Relaxed structures: NbRu2Al

In NbRu2Al, one Nb atom in 8 was replaced by Ti or Ta. All runs used one cell of 32 atoms, in which the atoms and the lattice relaxed.

Ti substituting for Nb in NbRu2Al (Fm-3m), 1 in 8, relaxed in r2SCAN (VASP):
{"group": "Fm-3m", "cell": {"a": 12.286}, "sites": [["Al", "8c", 0.25, 0.25, 0.25], ["Al", "24e", 0, 0, 0.2517], ["Nb", "4a", 0, 0, 0], ["Nb", "24d", 0, 0.25, 0.25], ["Ru", "32f", 0.1247, 0.1247, 0.3753], ["Ru", "32f", 0.1248, 0.1248, 0.1248], ["Ti", "4b", 0, 0, 0.5]]}

Ti substituting for Nb in NbRu2Al (Fm-3m), 1 in 8, relaxed in PBEsol (GPAW):
{"group": "Fm-3m", "cell": {"a": 12.228}, "sites": [["Al", "8c", 0.25, 0.25, 0.25], ["Al", "24e", 0, 0, 0.2515], ["Nb", "4a", 0, 0, 0], ["Nb", "24d", 0, 0.25, 0.25], ["Ru", "32f", 0.1247, 0.1247, 0.3753], ["Ru", "32f", 0.1248, 0.1248, 0.1248], ["Ti", "4b", 0, 0, 0.5]]}

Ta substituting for Nb in NbRu2Al (Fm-3m), 1 in 8, relaxed in r2SCAN (VASP):
{"group": "Fm-3m", "cell": {"a": 12.31}, "sites": [["Al", "8c", 0.25, 0.25, 0.25], ["Al", "24e", 0, 0, 0.25], ["Nb", "4a", 0, 0, 0], ["Nb", "24d", 0, 0.25, 0.25], ["Ru", "32f", 0.1249, 0.1249, 0.3751], ["Ru", "32f", 0.125, 0.125, 0.125], ["Ta", "4b", 0, 0, 0.5]]}

Ta substituting for Nb in NbRu2Al (Fm-3m), 1 in 8, relaxed in PBEsol (GPAW):
{"group": "Fm-3m", "cell": {"a": 12.252}, "sites": [["Al", "8c", 0.25, 0.25, 0.25], ["Al", "24e", 0, 0, 0.2499], ["Nb", "4a", 0, 0, 0], ["Nb", "24d", 0, 0.25, 0.25], ["Ru", "32f", 0.125, 0.125, 0.375], ["Ru", "32f", 0.125, 0.125, 0.125], ["Ta", "4b", 0, 0, 0.5]]}
